Relaxed structures: InGa3O6

Hydrostatic pressure was applied to InGa3O6. The atoms and the lattice relaxed at each pressure.

InGa3O6 (Cm), at 3 GPa, relaxed in PBEsol (VASP):
{"group": "Cm", "cell": {"a": 11.231, "b": 3.081, "c": 6.459, "beta": 105.56}, "sites": [["Ga", "2a", 0.1192, 0, 0.8261], ["Ga", "2a", 0.1532, 0.5, 0.3558], ["Ga", "2a", 0.3468, 0, 0.6765], ["In", "2a", 0.3683, 0.5, 0.1705], ["O", "2a", 0.0219, 0.5, 0.7793], ["O", "2a", 0.1567, 0, 0.5455], ["O", "2a", 0.203, 0, 0.1276], ["O", "2a", 0.3038, 0.5, 0.841], ["O", "2a", 0.3343, 0.5, 0.4723], ["O", "2a", 0.4927, 0, 0.2053]]}

InGa3O6 (Cm), at 6 GPa, relaxed in PBEsol (VASP):
{"group": "Cm", "cell": {"a": 11.129, "b": 3.058, "c": 6.429, "beta": 105.31}, "sites": [["Ga", "2a", 0.1211, 0, 0.8273], ["Ga", "2a", 0.1538, 0.5, 0.3537], ["Ga", "2a", 0.3469, 0, 0.6758], ["In", "2a", 0.3689, 0.5, 0.1706], ["O", "2a", 0.022, 0.5, 0.7822], ["O", "2a", 0.1555, 0, 0.5432], ["O", "2a", 0.2031, 0, 0.1316], ["O", "2a", 0.2991, 0.5, 0.841], ["O", "2a", 0.3367, 0.5, 0.4747], ["O", "2a", 0.4931, 0, 0.1999]]}

InGa3O6 (Cm), at 9 GPa, relaxed in PBEsol (VASP):
{"group": "Cm", "cell": {"a": 11.041, "b": 3.039, "c": 6.405, "beta": 105.12}, "sites": [["Ga", "2a", 0.1224, 0, 0.8284], ["Ga", "2a", 0.154, 0.5, 0.3528], ["Ga", "2a", 0.347, 0, 0.6753], ["In", "2a", 0.3691, 0.5, 0.1704], ["O", "2a", 0.022, 0.5, 0.7842], ["O", "2a", 0.1544, 0, 0.5417], ["O", "2a", 0.2034, 0, 0.1342], ["O", "2a", 0.2959, 0.5, 0.8409], ["O", "2a", 0.3384, 0.5, 0.4762], ["O", "2a", 0.4935, 0, 0.1957]]}

InGa3O6 (Cm), at 12 GPa, relaxed in PBEsol (VASP):
{"group": "Cm", "cell": {"a": 10.961, "b": 3.023, "c": 6.383, "beta": 104.92}, "sites": [["Ga", "2a", 0.1232, 0, 0.8296], ["Ga", "2a", 0.1542, 0.5, 0.3524], ["Ga", "2a", 0.347, 0, 0.6748], ["In", "2a", 0.3694, 0.5, 0.1701], ["O", "2a", 0.0219, 0.5, 0.7858], ["O", "2a", 0.1534, 0, 0.5408], ["O", "2a", 0.2037, 0, 0.1363], ["O", "2a", 0.2935, 0.5, 0.8408], ["O", "2a", 0.3398, 0.5, 0.4773], ["O", "2a", 0.4939, 0, 0.1921]]}
